Relaxed structures: ZnIn2O4

A uniaxial stress strained ZnIn2O4 along [001]. Positive strain is tensile. The atoms and the rest of the lattice relaxed, so that the only stress is the imposed one.

ZnIn2O4 (Fd-3m), -2.4% uniaxial strain along [001], relaxed in PBE (VASP):
{"group": "I4_1/amd", "origin": 2, "cell": {"a": 6.457, "c": 8.837}, "sites": [["In", "8d", 0, 0, 0.5], ["O", "16h", 0, 0.0151, 0.2528], ["Zn", "4a", 0, 0.25, 0.875]]}

ZnIn2O4 (Fd-3m), -1.2% uniaxial strain along [001], relaxed in PBE (VASP):
{"group": "I4_1/amd", "origin": 2, "cell": {"a": 6.43, "c": 8.946}, "sites": [["In", "8d", 0, 0, 0.5], ["O", "16h", 0, 0.0137, 0.2546], ["Zn", "4a", 0, 0.25, 0.875]]}

ZnIn2O4 (Fd-3m), +1.2% uniaxial strain along [001], relaxed in PBE (VASP):
{"group": "I4_1/amd", "origin": 2, "cell": {"a": 6.376, "c": 9.163}, "sites": [["In", "8d", 0, 0, 0.5], ["O", "16h", 0, 0.011, 0.2576], ["Zn", "4a", 0, 0.25, 0.875]]}

ZnIn2O4 (Fd-3m), +2.4% uniaxial strain along [001], relaxed in PBE (VASP):
{"group": "I4_1/amd", "origin": 2, "cell": {"a": 6.35, "c": 9.271}, "sites": [["In", "8d", 0, 0, 0.5], ["O", "16h", 0, 0.0098, 0.2589], ["Zn", "4a", 0, 0.25, 0.875]]}

ZnIn2O4 (Fd-3m), +2.4% uniaxial strain along [001], other dimensions held, relaxed in PBE (VASP):
{"group": "I4_1/amd", "origin": 2, "cell": {"a": 6.402, "c": 9.271}, "sites": [["In", "8d", 0, 0, 0.5], ["O", "16h", 0, 0.0113, 0.2584], ["Zn", "4a", 0, 0.25, 0.875]]}
